Relaxed structures: NbPdGa

In NbPdGa, every Ga atom was replaced by Al, Si or Ge. Each began in the structure of NbPdGa, and the atoms and the lattice relaxed within its symmetry.

NbPdGa (P63/mmc), relaxed in PBEsol (our DFT code):
{"group": "P6_3/mmc", "cell": {"a": 4.411, "c": 5.471}, "sites": [["Ga", "2d", "1/3", "2/3", 0.75], ["Nb", "2a", 0, 0, 0], ["Pd", "2c", "1/3", "2/3", 0.25]]}

NbPdGa (P63/mmc), relaxed in optB86b-vdW (VASP):
{"group": "P6_3/mmc", "cell": {"a": 4.437, "c": 5.494}, "sites": [["Ga", "2d", "1/3", "2/3", 0.75], ["Nb", "2a", 0, 0, 0], ["Pd", "2c", "1/3", "2/3", 0.25]]}

NbPdGa (P63/mmc), relaxed in mBEEF (VASP):
{"group": "P6_3/mmc", "cell": {"a": 4.422, "c": 5.497}, "sites": [["Ga", "2d", "1/3", "2/3", 0.75], ["Nb", "2a", 0, 0, 0], ["Pd", "2c", "1/3", "2/3", 0.25]]}

NbPdGa (P63/mmc), relaxed in rSCAN (GPAW):
{"group": "P6_3/mmc", "cell": {"a": 4.435, "c": 5.495}, "sites": [["Ga", "2d", "1/3", "2/3", 0.75], ["Nb", "2a", 0, 0, 0], ["Pd", "2c", "1/3", "2/3", 0.25]]}

NbPdGa (P63/mmc), relaxed in HSE06 (our DFT code):
{"group": "P6_3/mmc", "cell": {"a": 4.432, "c": 5.511}, "sites": [["Ga", "2d", "1/3", "2/3", 0.75], ["Nb", "2a", 0, 0, 0], ["Pd", "2c", "1/3", "2/3", 0.25]]}

NbPdAl (P63/mmc), relaxed in PBEsol (our DFT code):
{"group": "P6_3/mmc", "cell": {"a": 4.482, "c": 5.336}, "sites": [["Al", "2d", "1/3", "2/3", 0.75], ["Nb", "2a", 0, 0, 0], ["Pd", "2c", "1/3", "2/3", 0.25]]}

NbPdAl (P63/mmc), relaxed in optB86b-vdW (VASP):
{"group": "P6_3/mmc", "cell": {"a": 4.504, "c": 5.363}, "sites": [["Al", "2d", "1/3", "2/3", 0.75], ["Nb", "2a", 0, 0, 0], ["Pd", "2c", "1/3", "2/3", 0.25]]}

NbPdAl (P63/mmc), relaxed in mBEEF (VASP):
{"group": "P6_3/mmc", "cell": {"a": 4.484, "c": 5.314}, "sites": [["Al", "2d", "1/3", "2/3", 0.75], ["Nb", "2a", 0, 0, 0], ["Pd", "2c", "1/3", "2/3", 0.25]]}

NbPdAl (P63/mmc), relaxed in rSCAN (GPAW):
{"group": "P6_3/mmc", "cell": {"a": 4.509, "c": 5.357}, "sites": [["Al", "2d", "1/3", "2/3", 0.75], ["Nb", "2a", 0, 0, 0], ["Pd", "2c", "1/3", "2/3", 0.25]]}

NbPdAl (P63/mmc), relaxed in HSE06 (our DFT code):
{"group": "P6_3/mmc", "cell": {"a": 4.486, "c": 5.393}, "sites": [["Al", "2d", "1/3", "2/3", 0.75], ["Nb", "2a", 0, 0, 0], ["Pd", "2c", "1/3", "2/3", 0.25]]}

NbPdSi (P63/mmc), unstable to distortion according to a learned potential, relaxed in PBEsol (our DFT code):
{"group": "P6_3/mmc", "cell": {"a": 4.24, "c": 5.755}, "sites": [["Nb", "2a", 0, 0, 0], ["Pd", "2c", "1/3", "2/3", 0.25], ["Si", "2d", "1/3", "2/3", 0.75]]}

NbPdSi (P63/mmc), unstable to distortion according to a learned potential, relaxed in optB86b-vdW (VASP):
{"group": "P6_3/mmc", "cell": {"a": 4.267, "c": 5.785}, "sites": [["Nb", "2a", 0, 0, 0], ["Pd", "2c", "1/3", "2/3", 0.25], ["Si", "2d", "1/3", "2/3", 0.75]]}

NbPdSi (P63/mmc), unstable to distortion according to a learned potential, relaxed in mBEEF (VASP):
{"group": "P6_3/mmc", "cell": {"a": 4.232, "c": 5.747}, "sites": [["Nb", "2a", 0, 0, 0], ["Pd", "2c", "1/3", "2/3", 0.25], ["Si", "2d", "1/3", "2/3", 0.75]]}

NbPdSi (P63/mmc), unstable to distortion according to a learned potential, relaxed in rSCAN (GPAW):
{"group": "P6_3/mmc", "cell": {"a": 4.264, "c": 5.794}, "sites": [["Nb", "2a", 0, 0, 0], ["Pd", "2c", "1/3", "2/3", 0.25], ["Si", "2d", "1/3", "2/3", 0.75]]}

NbPdSi (P63/mmc), unstable to distortion according to a learned potential, relaxed in HSE06 (our DFT code):
{"group": "P6_3/mmc", "cell": {"a": 4.252, "c": 5.772}, "sites": [["Nb", "2a", 0, 0, 0], ["Pd", "2c", "1/3", "2/3", 0.25], ["Si", "2d", "1/3", "2/3", 0.75]]}

NbPdGe (P63/mmc), unstable to distortion according to a learned potential, relaxed in PBEsol (our DFT code):
{"group": "P6_3/mmc", "cell": {"a": 4.321, "c": 5.763}, "sites": [["Ge", "2d", "1/3", "2/3", 0.75], ["Nb", "2a", 0, 0, 0], ["Pd", "2c", "1/3", "2/3", 0.25]]}

NbPdGe (P63/mmc), unstable to distortion according to a learned potential, relaxed in optB86b-vdW (VASP):
{"group": "P6_3/mmc", "cell": {"a": 4.348, "c": 5.79}, "sites": [["Ge", "2d", "1/3", "2/3", 0.75], ["Nb", "2a", 0, 0, 0], ["Pd", "2c", "1/3", "2/3", 0.25]]}

NbPdGe (P63/mmc), unstable to distortion according to a learned potential, relaxed in mBEEF (VASP):
{"group": "P6_3/mmc", "cell": {"a": 4.321, "c": 5.722}, "sites": [["Ge", "2d", "1/3", "2/3", 0.75], ["Nb", "2a", 0, 0, 0], ["Pd", "2c", "1/3", "2/3", 0.25]]}

NbPdGe (P63/mmc), unstable to distortion according to a learned potential, relaxed in rSCAN (GPAW):
{"group": "P6_3/mmc", "cell": {"a": 4.342, "c": 5.801}, "sites": [["Ge", "2d", "1/3", "2/3", 0.75], ["Nb", "2a", 0, 0, 0], ["Pd", "2c", "1/3", "2/3", 0.25]]}

NbPdGe (P63/mmc), unstable to distortion according to a learned potential, relaxed in HSE06 (our DFT code):
{"group": "P6_3/mmc", "cell": {"a": 4.335, "c": 5.785}, "sites": [["Ge", "2d", "1/3", "2/3", 0.75], ["Nb", "2a", 0, 0, 0], ["Pd", "2c", "1/3", "2/3", 0.25]]}

NbPdAl (P63/mmc), held on the lattice of NbPdGa, relaxed in r2SCAN (our DFT code):
{"group": "P6_3/mmc", "cell": {"a": 4.433, "c": 5.523}, "sites": [["Al", "2d", "1/3", "2/3", 0.75], ["Nb", "2a", 0, 0, 0], ["Pd", "2c", "1/3", "2/3", 0.25]]}

NbPdAl (P63/mmc), held on the lattice of NbPdGa, relaxed in PBEsol (our DFT code):
{"group": "P6_3/mmc", "cell": {"a": 4.411, "c": 5.471}, "sites": [["Al", "2d", "1/3", "2/3", 0.75], ["Nb", "2a", 0, 0, 0], ["Pd", "2c", "1/3", "2/3", 0.25]]}

NbPdAl (P63/mmc), held on the lattice of NbPdGa, relaxed in optB86b-vdW (VASP):
{"group": "P6_3/mmc", "cell": {"a": 4.437, "c": 5.494}, "sites": [["Al", "2d", "1/3", "2/3", 0.75], ["Nb", "2a", 0, 0, 0], ["Pd", "2c", "1/3", "2/3", 0.25]]}

NbPdAl (P63/mmc), held on the lattice of NbPdGa, relaxed in mBEEF (VASP):
{"group": "P6_3/mmc", "cell": {"a": 4.422, "c": 5.496}, "sites": [["Al", "2d", "1/3", "2/3", 0.75], ["Nb", "2a", 0, 0, 0], ["Pd", "2c", "1/3", "2/3", 0.25]]}

NbPdAl (P63/mmc), held on the lattice of NbPdGa, relaxed in rSCAN (GPAW):
{"group": "P6_3/mmc", "cell": {"a": 4.435, "c": 5.495}, "sites": [["Al", "2d", "1/3", "2/3", 0.75], ["Nb", "2a", 0, 0, 0], ["Pd", "2c", "1/3", "2/3", 0.25]]}

NbPdAl (P63/mmc), held on the lattice of NbPdGa, relaxed in HSE06 (our DFT code):
{"group": "P6_3/mmc", "cell": {"a": 4.432, "c": 5.512}, "sites": [["Al", "2d", "1/3", "2/3", 0.75], ["Nb", "2a", 0, 0, 0], ["Pd", "2c", "1/3", "2/3", 0.25]]}
